Relaxed structures: CdHg2ZnS4

A uniaxial stress strained CdHg2ZnS4 along [100]. Positive strain is tensile. Indices refer to the conventional cell of the ordered crystal (Cm). The atoms and the rest of the lattice relaxed, so that the only stress is the imposed one.

CdHg2ZnS4 (Cm), relaxed in HSE06 (our DFT code):
{"group": "Cm", "cell": {"a": 13.59, "b": 4.08, "c": 7.089, "beta": 99.8}, "sites": [["Cd", "2a", 0.2471, 0.5, 0.2428], ["Hg", "2a", 0.2556, 0, 0.7593], ["Hg", "2a", 0.4994, 0, 0.5003], ["S", "2a", 0.175, 0, 0.0591], ["S", "2a", 0.1902, 0.5, 0.5634], ["S", "2a", 0.4371, 0.5, 0.2926], ["S", "2a", 0.446, 0, 0.8325], ["Zn", "2a", 0.4996, 0.5, 0.0001]]}

CdHg2ZnS4 (Cm), relaxed in HISS+SOC (our DFT code):
{"group": "Cm", "cell": {"a": 13.48, "b": 4.047, "c": 7.025, "beta": 99.85}, "sites": [["Cd", "2a", 0.2475, 0.5, 0.2432], ["Hg", "2a", 0.2554, 0, 0.7589], ["Hg", "2a", 0.4994, 0, 0.5007], ["S", "2a", 0.1751, 0, 0.0583], ["S", "2a", 0.19, 0.5, 0.5641], ["S", "2a", 0.4378, 0.5, 0.2938], ["S", "2a", 0.4453, 0, 0.8315], ["Zn", "2a", 0.4995, 0.5, 0.9995]]}

CdHg2ZnS4 (Cm), relaxed in LDA (SIESTA):
{"group": "Cm", "cell": {"a": 13.415, "b": 4.017, "c": 6.996, "beta": 99.72}, "sites": [["Cd", "2a", 0.2471, 0.5, 0.2432], ["Hg", "2a", 0.2564, 0, 0.7627], ["Hg", "2a", 0.4994, 0, 0.4983], ["S", "2a", 0.1743, 0, 0.0612], ["S", "2a", 0.1906, 0.5, 0.5633], ["S", "2a", 0.436, 0.5, 0.2899], ["S", "2a", 0.4472, 0, 0.8325], ["Zn", "2a", 0.4991, 0.5, 0.9988]]}

CdHg2ZnS4 (Cm), -0.5% uniaxial strain along [100], relaxed in HSE06 (our DFT code):
{"group": "Cm", "cell": {"a": 13.522, "b": 4.083, "c": 7.103, "beta": 99.64}, "sites": [["Cd", "2a", 0.2531, 0, 0.7574], ["Hg", "2a", 0.0011, 0.5, 0.4998], ["Hg", "2a", 0.2448, 0.5, 0.2412], ["S", "2a", 0.0537, 0.5, 0.1672], ["S", "2a", 0.0626, 0, 0.7072], ["S", "2a", 0.3095, 0, 0.4366], ["S", "2a", 0.3247, 0.5, 0.9407], ["Zn", "2a", 0.0006, 0, 0.0001]]}

CdHg2ZnS4 (Cm), -0.5% uniaxial strain along [100], relaxed in PBEsol (our DFT code):
{"group": "Cm", "cell": {"a": 13.397, "b": 4.037, "c": 7.036, "beta": 99.57}, "sites": [["Cd", "2a", 0.2533, 0, 0.7577], ["Hg", "2a", 0.0011, 0.5, 0.5001], ["Hg", "2a", 0.2438, 0.5, 0.2396], ["S", "2a", 0.0527, 0.5, 0.1657], ["S", "2a", 0.0631, 0, 0.7093], ["S", "2a", 0.3093, 0, 0.4367], ["S", "2a", 0.3257, 0.5, 0.9405], ["Zn", "2a", 0.0009, 0, 0.0004]]}

CdHg2ZnS4 (Cm), -0.5% uniaxial strain along [100], relaxed in r2SCAN (our DFT code):
{"group": "Cm", "cell": {"a": 13.512, "b": 4.066, "c": 7.1, "beta": 99.52}, "sites": [["Cd", "2a", 0.2534, 0, 0.758], ["Hg", "2a", 0.0012, 0.5, 0.4996], ["Hg", "2a", 0.2437, 0.5, 0.2392], ["S", "2a", 0.0526, 0.5, 0.165], ["S", "2a", 0.0632, 0, 0.7103], ["S", "2a", 0.3092, 0, 0.437], ["S", "2a", 0.3262, 0.5, 0.9408], ["Zn", "2a", 0.0007, 0, 0.0001]]}

CdHg2ZnS4 (Cm), -0.5% uniaxial strain along [100], relaxed in LDA (SIESTA):
{"group": "Cm", "cell": {"a": 13.347, "b": 4.02, "c": 7.012, "beta": 99.56}, "sites": [["Cd", "2a", 0.2532, 0, 0.7568], ["Hg", "2a", 0.0011, 0.5, 0.5019], ["Hg", "2a", 0.244, 0.5, 0.2378], ["S", "2a", 0.0524, 0.5, 0.1672], ["S", "2a", 0.0637, 0, 0.7099], ["S", "2a", 0.3091, 0, 0.4365], ["S", "2a", 0.3253, 0.5, 0.9385], ["Zn", "2a", 0.0011, 0, 0.0014]]}

CdHg2ZnS4 (Cm), -1% uniaxial strain along [100], relaxed in HSE06 (our DFT code):
{"group": "Cm", "cell": {"a": 13.454, "b": 4.086, "c": 7.117, "beta": 99.49}, "sites": [["Cd", "2a", 0.2534, 0, 0.7575], ["Hg", "2a", 0.0016, 0.5, 0.4998], ["Hg", "2a", 0.2453, 0.5, 0.2417], ["S", "2a", 0.0534, 0.5, 0.1668], ["S", "2a", 0.0622, 0, 0.7069], ["S", "2a", 0.3092, 0, 0.4366], ["S", "2a", 0.3243, 0.5, 0.9404], ["Zn", "2a", 0.0007, 0, 0.0003]]}

CdHg2ZnS4 (Cm), -1% uniaxial strain along [100], relaxed in PBEsol (our DFT code):
{"group": "Cm", "cell": {"a": 13.33, "b": 4.04, "c": 7.05, "beta": 99.41}, "sites": [["Cd", "2a", 0.2536, 0, 0.7578], ["Hg", "2a", 0.0017, 0.5, 0.5001], ["Hg", "2a", 0.2443, 0.5, 0.2402], ["S", "2a", 0.0524, 0.5, 0.1654], ["S", "2a", 0.0627, 0, 0.709], ["S", "2a", 0.309, 0, 0.4366], ["S", "2a", 0.3253, 0.5, 0.9403], ["Zn", "2a", 0.001, 0, 0.0006]]}

CdHg2ZnS4 (Cm), -1% uniaxial strain along [100], relaxed in r2SCAN (our DFT code):
{"group": "Cm", "cell": {"a": 13.444, "b": 4.069, "c": 7.115, "beta": 99.36}, "sites": [["Cd", "2a", 0.2536, 0, 0.7582], ["Hg", "2a", 0.0018, 0.5, 0.4995], ["Hg", "2a", 0.2442, 0.5, 0.2399], ["S", "2a", 0.0523, 0.5, 0.1646], ["S", "2a", 0.0627, 0, 0.71], ["S", "2a", 0.309, 0, 0.4371], ["S", "2a", 0.3257, 0.5, 0.9405], ["Zn", "2a", 0.0008, 0, 0.0002]]}

CdHg2ZnS4 (Cm), -1% uniaxial strain along [100], relaxed in LDA (SIESTA):
{"group": "Cm", "cell": {"a": 13.28, "b": 4.023, "c": 7.027, "beta": 99.4}, "sites": [["Cd", "2a", 0.2535, 0, 0.7569], ["Hg", "2a", 0.0017, 0.5, 0.502], ["Hg", "2a", 0.2444, 0.5, 0.2383], ["S", "2a", 0.0521, 0.5, 0.167], ["S", "2a", 0.0633, 0, 0.7097], ["S", "2a", 0.3088, 0, 0.4364], ["S", "2a", 0.325, 0.5, 0.9382], ["Zn", "2a", 0.0013, 0, 0.0016]]}

CdHg2ZnS4 (Cm), -1.5% uniaxial strain along [100], relaxed in HSE06 (our DFT code):
{"group": "Cm", "cell": {"a": 13.386, "b": 4.089, "c": 7.131, "beta": 99.34}, "sites": [["Cd", "2a", 0.2536, 0, 0.7577], ["Hg", "2a", 0.0021, 0.5, 0.4998], ["Hg", "2a", 0.2457, 0.5, 0.2422], ["S", "2a", 0.0531, 0.5, 0.1665], ["S", "2a", 0.0618, 0, 0.7066], ["S", "2a", 0.3089, 0, 0.4365], ["S", "2a", 0.3239, 0.5, 0.9402], ["Zn", "2a", 0.0009, 0, 0.0004]]}

CdHg2ZnS4 (Cm), -1.5% uniaxial strain along [100], relaxed in PBEsol (our DFT code):
{"group": "Cm", "cell": {"a": 13.263, "b": 4.043, "c": 7.065, "beta": 99.26}, "sites": [["Cd", "2a", 0.2538, 0, 0.7579], ["Hg", "2a", 0.0022, 0.5, 0.5002], ["Hg", "2a", 0.2447, 0.5, 0.2408], ["S", "2a", 0.0521, 0.5, 0.1651], ["S", "2a", 0.0623, 0, 0.7086], ["S", "2a", 0.3087, 0, 0.4366], ["S", "2a", 0.3249, 0.5, 0.94], ["Zn", "2a", 0.0012, 0, 0.0007]]}

CdHg2ZnS4 (Cm), -1.5% uniaxial strain along [100], relaxed in r2SCAN (our DFT code):
{"group": "Cm", "cell": {"a": 13.376, "b": 4.072, "c": 7.13, "beta": 99.21}, "sites": [["Cd", "2a", 0.2539, 0, 0.7584], ["Hg", "2a", 0.0024, 0.5, 0.4994], ["Hg", "2a", 0.2447, 0.5, 0.2406], ["S", "2a", 0.0519, 0.5, 0.1642], ["S", "2a", 0.0623, 0, 0.7096], ["S", "2a", 0.3087, 0, 0.4372], ["S", "2a", 0.3253, 0.5, 0.9403], ["Zn", "2a", 0.0009, 0, 0.0003]]}

CdHg2ZnS4 (Cm), -1.5% uniaxial strain along [100], relaxed in HISS+SOC (our DFT code):
{"group": "Cm", "cell": {"a": 13.278, "b": 4.056, "c": 7.066, "beta": 99.39}, "sites": [["Cd", "2a", 0.2533, 0, 0.7573], ["Hg", "2a", 0.0021, 0.5, 0.4995], ["Hg", "2a", 0.246, 0.5, 0.2426], ["S", "2a", 0.0537, 0.5, 0.1676], ["S", "2a", 0.0611, 0, 0.7054], ["S", "2a", 0.3091, 0, 0.4356], ["S", "2a", 0.3237, 0.5, 0.941], ["Zn", "2a", 0.001, 0, 0.001]]}

CdHg2ZnS4 (Cm), -1.5% uniaxial strain along [100], relaxed in LDA (SIESTA):
{"group": "Cm", "cell": {"a": 13.213, "b": 4.027, "c": 7.042, "beta": 99.25}, "sites": [["Cd", "2a", 0.2539, 0, 0.757], ["Hg", "2a", 0.0022, 0.5, 0.5021], ["Hg", "2a", 0.2447, 0.5, 0.2389], ["S", "2a", 0.0517, 0.5, 0.1666], ["S", "2a", 0.0629, 0, 0.7094], ["S", "2a", 0.3086, 0, 0.4363], ["S", "2a", 0.3245, 0.5, 0.938], ["Zn", "2a", 0.0014, 0, 0.0018]]}

CdHg2ZnS4 (Cm), -1.5% uniaxial strain along [100], other dimensions held, relaxed in HSE06 (our DFT code):
{"group": "Cm", "cell": {"a": 13.386, "b": 4.08, "c": 7.086, "beta": 99.66}, "sites": [["Cd", "2a", 0.2534, 0, 0.7577], ["Hg", "2a", 0.002, 0.5, 0.4998], ["Hg", "2a", 0.2454, 0.5, 0.2418], ["S", "2a", 0.0531, 0.5, 0.1665], ["S", "2a", 0.062, 0, 0.7069], ["S", "2a", 0.309, 0, 0.4365], ["S", "2a", 0.3242, 0.5, 0.9403], ["Zn", "2a", 0.0009, 0, 0.0006]]}

CdHg2ZnS4 (Cm), -1.5% uniaxial strain along [100], other dimensions held, relaxed in PBEsol (our DFT code):
{"group": "Cm", "cell": {"a": 13.263, "b": 4.034, "c": 7.018, "beta": 99.59}, "sites": [["Cd", "2a", 0.2536, 0, 0.7579], ["Hg", "2a", 0.0021, 0.5, 0.5002], ["Hg", "2a", 0.2444, 0.5, 0.2402], ["S", "2a", 0.0521, 0.5, 0.1652], ["S", "2a", 0.0625, 0, 0.709], ["S", "2a", 0.3089, 0, 0.4365], ["S", "2a", 0.3252, 0.5, 0.9401], ["Zn", "2a", 0.0012, 0, 0.001]]}

CdHg2ZnS4 (Cm), -1.5% uniaxial strain along [100], other dimensions held, relaxed in r2SCAN (our DFT code):
{"group": "Cm", "cell": {"a": 13.376, "b": 4.063, "c": 7.082, "beta": 99.54}, "sites": [["Cd", "2a", 0.2536, 0, 0.7583], ["Hg", "2a", 0.0022, 0.5, 0.4995], ["Hg", "2a", 0.2443, 0.5, 0.24], ["S", "2a", 0.052, 0.5, 0.1643], ["S", "2a", 0.0625, 0, 0.71], ["S", "2a", 0.3088, 0, 0.437], ["S", "2a", 0.3256, 0.5, 0.9404], ["Zn", "2a", 0.0009, 0, 0.0006]]}

CdHg2ZnS4 (Cm), -1.5% uniaxial strain along [100], other dimensions held, relaxed in LDA (SIESTA):
{"group": "Cm", "cell": {"a": 13.213, "b": 4.017, "c": 6.994, "beta": 99.57}, "sites": [["Cd", "2a", 0.2537, 0, 0.7566], ["Hg", "2a", 0.002, 0.5, 0.5025], ["Hg", "2a", 0.2444, 0.5, 0.2377], ["S", "2a", 0.0517, 0.5, 0.167], ["S", "2a", 0.0632, 0, 0.7102], ["S", "2a", 0.3087, 0, 0.4359], ["S", "2a", 0.325, 0.5, 0.9377], ["Zn", "2a", 0.0015, 0, 0.0024]]}
